Relaxed structures: SnSi2

A uniaxial stress strained SnSi2 along [100]. Positive strain is tensile. Indices refer to the conventional cell of the ordered crystal (Cm). The atoms and the rest of the lattice relaxed, so that the only stress is the imposed one.

SnSi2 (Cm), +1.2% uniaxial strain along [100], relaxed in PBEsol:
{"group": "Cm", "cell": {"a": 15.37, "b": 4.078, "c": 9.745, "beta": 105.96}, "sites": [["Si", "2a", 0.0272, 0.5, 0.1158], ["Si", "2a", 0.0778, 0, 0.6105], ["Si", "2a", 0.0913, 0.5, 0.749], ["Si", "2a", 0.1886, 0, 0.483], ["Si", "2a", 0.2444, 0.5, 0.9025], ["Si", "2a", 0.376, 0.5, 0.8102], ["Si", "2a", 0.4184, 0, 0.2426], ["Si", "2a", 0.4673, 0, 0.866], ["Sn", "2a", 0.1259, 0, 0.2071], ["Sn", "2a", 0.2607, 0, 0.0666], ["Sn", "2a", 0.2928, 0.5, 0.5419], ["Sn", "2a", 0.4296, 0.5, 0.4047]]}

SnSi2 (Cm), +2.4% uniaxial strain along [100], relaxed in PBEsol:
{"group": "Cm", "cell": {"a": 15.552, "b": 4.07, "c": 9.705, "beta": 105.97}, "sites": [["Si", "2a", 0.0266, 0.5, 0.1157], ["Si", "2a", 0.0783, 0, 0.6103], ["Si", "2a", 0.0917, 0.5, 0.7499], ["Si", "2a", 0.1887, 0, 0.4829], ["Si", "2a", 0.2445, 0.5, 0.9023], ["Si", "2a", 0.3757, 0.5, 0.8105], ["Si", "2a", 0.4182, 0, 0.2421], ["Si", "2a", 0.467, 0, 0.8651], ["Sn", "2a", 0.1256, 0, 0.2061], ["Sn", "2a", 0.261, 0, 0.0679], ["Sn", "2a", 0.2928, 0.5, 0.5412], ["Sn", "2a", 0.43, 0.5, 0.4061]]}

SnSi2 (Cm), +3.6% uniaxial strain along [100], relaxed in PBEsol:
{"group": "Cm", "cell": {"a": 15.735, "b": 4.062, "c": 9.668, "beta": 106.0}, "sites": [["Si", "2a", 0.0261, 0.5, 0.1158], ["Si", "2a", 0.0788, 0, 0.6099], ["Si", "2a", 0.0921, 0.5, 0.7506], ["Si", "2a", 0.1888, 0, 0.4829], ["Si", "2a", 0.2445, 0.5, 0.902], ["Si", "2a", 0.3755, 0.5, 0.8108], ["Si", "2a", 0.418, 0, 0.2417], ["Si", "2a", 0.4668, 0, 0.8643], ["Sn", "2a", 0.1253, 0, 0.2052], ["Sn", "2a", 0.2612, 0, 0.0691], ["Sn", "2a", 0.2927, 0.5, 0.5405], ["Sn", "2a", 0.4303, 0.5, 0.4073]]}

SnSi2 (Cm), +3.6% uniaxial strain along [100], other dimensions held, relaxed in PBEsol:
{"group": "Cm", "cell": {"a": 15.735, "b": 4.086, "c": 9.811, "beta": 106.49}, "sites": [["Si", "2a", 0.0261, 0.5, 0.1163], ["Si", "2a", 0.0788, 0, 0.6095], ["Si", "2a", 0.0918, 0.5, 0.7497], ["Si", "2a", 0.1887, 0, 0.4829], ["Si", "2a", 0.2446, 0.5, 0.9024], ["Si", "2a", 0.3754, 0.5, 0.8105], ["Si", "2a", 0.4182, 0, 0.2417], ["Si", "2a", 0.4671, 0, 0.8657], ["Sn", "2a", 0.1256, 0, 0.206], ["Sn", "2a", 0.2606, 0, 0.068], ["Sn", "2a", 0.2931, 0.5, 0.5412], ["Sn", "2a", 0.4298, 0.5, 0.406]]}
